Relaxed structures: HfZr3TiN5

A uniaxial stress strained HfZr3TiN5 along [001]. Positive strain is tensile. Indices refer to the conventional cell of the ordered crystal (Cm). The atoms and the rest of the lattice relaxed, so that the only stress is the imposed one.

HfZr3TiN5 (Cm), relaxed in r2SCAN (VASP):
{"group": "Cm", "cell": {"a": 10.583, "b": 3.196, "c": 7.823, "beta": 119.54}, "sites": [["Hf", "2a", 0.4969, 0.5, 0.4959], ["N", "2a", 0.0034, 0, 0.0068], ["N", "2a", 0.1009, 0.5, 0.4007], ["N", "2a", 0.1965, 0, 0.7941], ["N", "2a", 0.299, 0.5, 0.209], ["N", "2a", 0.4004, 0, 0.5901], ["Ti", "2a", 0.1973, 0, 0.2966], ["Zr", "2a", 0.1027, 0.5, 0.908], ["Zr", "2a", 0.3008, 0.5, 0.6963], ["Zr", "2a", 0.4022, 0, 0.1025]]}

HfZr3TiN5 (Cm), -2.4% uniaxial strain along [001], relaxed in PBEsol (Quantum ESPRESSO):
{"group": "Cm", "cell": {"a": 10.501, "b": 3.195, "c": 7.578, "beta": 118.72}, "sites": [["Hf", "2a", 0.4988, 0.5, 0.4963], ["N", "2a", 0.0036, 0, 0.008], ["N", "2a", 0.1025, 0.5, 0.3986], ["N", "2a", 0.1973, 0, 0.7956], ["N", "2a", 0.2972, 0.5, 0.2081], ["N", "2a", 0.3994, 0, 0.5904], ["Ti", "2a", 0.1983, 0, 0.2979], ["Zr", "2a", 0.1019, 0.5, 0.9069], ["Zr", "2a", 0.3005, 0.5, 0.6963], ["Zr", "2a", 0.4004, 0, 0.102]]}

HfZr3TiN5 (Cm), -1.2% uniaxial strain along [001], relaxed in PBEsol (Quantum ESPRESSO):
{"group": "Cm", "cell": {"a": 10.5, "b": 3.184, "c": 7.671, "beta": 119.11}, "sites": [["Hf", "2a", 0.4984, 0.5, 0.4962], ["N", "2a", 0.0038, 0, 0.0081], ["N", "2a", 0.1024, 0.5, 0.3989], ["N", "2a", 0.1974, 0, 0.7955], ["N", "2a", 0.2973, 0.5, 0.2081], ["N", "2a", 0.3992, 0, 0.59], ["Ti", "2a", 0.1981, 0, 0.2976], ["Zr", "2a", 0.1019, 0.5, 0.9066], ["Zr", "2a", 0.3008, 0.5, 0.6967], ["Zr", "2a", 0.4008, 0, 0.1022]]}

HfZr3TiN5 (Cm), +1.2% uniaxial strain along [001], relaxed in PBEsol (Quantum ESPRESSO):
{"group": "Cm", "cell": {"a": 10.504, "b": 3.162, "c": 7.858, "beta": 119.89}, "sites": [["Hf", "2a", 0.0024, 0, 0.5039], ["N", "2a", 0.1012, 0.5, 0.4108], ["N", "2a", 0.2026, 0, 0.7918], ["N", "2a", 0.3026, 0.5, 0.2045], ["N", "2a", 0.3978, 0, 0.6008], ["N", "2a", 0.4958, 0.5, 0.9915], ["Ti", "2a", 0.3021, 0.5, 0.7026], ["Zr", "2a", 0.0983, 0.5, 0.8974], ["Zr", "2a", 0.1988, 0, 0.3027], ["Zr", "2a", 0.3982, 0, 0.0939]]}

HfZr3TiN5 (Cm), +2.4% uniaxial strain along [001], relaxed in PBEsol (Quantum ESPRESSO):
{"group": "Cm", "cell": {"a": 10.508, "b": 3.151, "c": 7.951, "beta": 120.27}, "sites": [["Hf", "2a", 0.4971, 0.5, 0.496], ["N", "2a", 0.0043, 0, 0.0086], ["N", "2a", 0.102, 0.5, 0.3993], ["N", "2a", 0.1975, 0, 0.7955], ["N", "2a", 0.2975, 0.5, 0.2083], ["N", "2a", 0.3986, 0, 0.5889], ["Ti", "2a", 0.1978, 0, 0.2973], ["Zr", "2a", 0.1017, 0.5, 0.9059], ["Zr", "2a", 0.3013, 0.5, 0.6974], ["Zr", "2a", 0.4021, 0, 0.1028]]}

HfZr3TiN5 (Cm), +2.4% uniaxial strain along [001], relaxed in r2SCAN (VASP):
{"group": "Cm", "cell": {"a": 10.591, "b": 3.175, "c": 8.011, "beta": 120.3}, "sites": [["Hf", "2a", 0.4959, 0.5, 0.4957], ["N", "2a", 0.0038, 0, 0.0071], ["N", "2a", 0.1006, 0.5, 0.4014], ["N", "2a", 0.1966, 0, 0.7941], ["N", "2a", 0.2991, 0.5, 0.2093], ["N", "2a", 0.3999, 0, 0.589], ["Ti", "2a", 0.1968, 0, 0.2959], ["Zr", "2a", 0.1027, 0.5, 0.9074], ["Zr", "2a", 0.3014, 0.5, 0.6971], ["Zr", "2a", 0.4033, 0, 0.1031]]}

HfZr3TiN5 (Cm), +2.4% uniaxial strain along [001], other dimensions held, relaxed in PBEsol (Quantum ESPRESSO):
{"group": "Cm", "cell": {"a": 10.563, "b": 3.172, "c": 7.951, "beta": 120.09}, "sites": [["Hf", "2a", 0.4969, 0.5, 0.496], ["N", "2a", 0.0042, 0, 0.0081], ["N", "2a", 0.1017, 0.5, 0.3996], ["N", "2a", 0.1974, 0, 0.7954], ["N", "2a", 0.2978, 0.5, 0.2082], ["N", "2a", 0.3989, 0, 0.5893], ["Ti", "2a", 0.1976, 0, 0.297], ["Zr", "2a", 0.1021, 0.5, 0.9065], ["Zr", "2a", 0.301, 0.5, 0.6971], ["Zr", "2a", 0.4024, 0, 0.1028]]}
